Computed properties of Ti4CuAg3 (I4/mmm)

This crystal was built from TiAu (P4/mmm) by replacing Au by Cu, then replacing 75% of the Cu by Ag in an ordered pattern.

Method
Structure relaxed by r2SCAN in a DFT program. Relaxed separately: the hybrid HSE06, PBEsol and the machine-learned potential SevenNet-0.

Computing times, on virtual CPUs of a shared AMD EPYC server
Method | k-points | One run
r2SCAN | 10×10×10 | 97 s on 1 CPU
PBEsol | 10×10×10 | 59 s on 1 CPU
r2SCAN+D3(BJ)-ATM+SOC | 10×10×10 | 1.7 min on 4 CPUs
HSE06 | 8×8×8 | 52 s on 12 CPUs
SevenNet-0 | n/a | under 1 s on 1 CPU
One run is the wall time to compute the 8-atom cell from scratch, at fixed geometry with those k-points, plus any analysis of its bands, orbitals and charges, which differs between methods.

HSE06 tends to make a metal's bands too wide and its moments too large, so a GGA is often nearer to measurement. The density of states is a broadened average over interpolated bands, and can be 20% or more from the value at the Fermi level itself.

Structure
data_Ti4CuAg3
_symmetry_space_group_name_H-M 'I4/mmm'
_symmetry_Int_Tables_number 139
_cell_length_a 5.561
_cell_length_b 5.561
_cell_length_c 8.333
_cell_angle_alpha 90
_cell_angle_beta 90
_cell_angle_gamma 90
loop_
_atom_site_label
_atom_site_fract_x
_atom_site_fract_y
_atom_site_fract_z
Ti1 0.25 0.25 0.25
Ag1 0 0.5 0
Ag2 0 0 0
Cu1 0 0 0.5

Properties
Formation energy (eV/atom): r2SCAN gives 0.109, HSE06 gives 0.201, PBEsol gives 0.042, SevenNet-0 gives 0.056
Volume per atom (Å³): r2SCAN gives 16.11, HSE06 gives 16.30, PBEsol gives 15.64, SevenNet-0 gives 16.58
Bulk modulus (GPa): PBEsol gives 130, SevenNet-0 gives 108
Density of states within 0.4 eV of E_F (states/eV per atom): r2SCAN gives 1.16, HSE06 gives 0.95, PBEsol gives 1.16
Shear modulus (GPa): PBEsol gives 39, SevenNet-0 gives 13
Debye temperature from elasticity (K): PBEsol gives 302, SevenNet-0 gives 180

It has no band gap in r2SCAN, and the states at the Fermi level are mainly Ti d. It has none in HSE06 either.

Stability
At 0 K, r2SCAN finds no imaginary vibration at the zone centre, though HSE06 finds it unstable against strain. In r2SCAN it is unstable against its elements.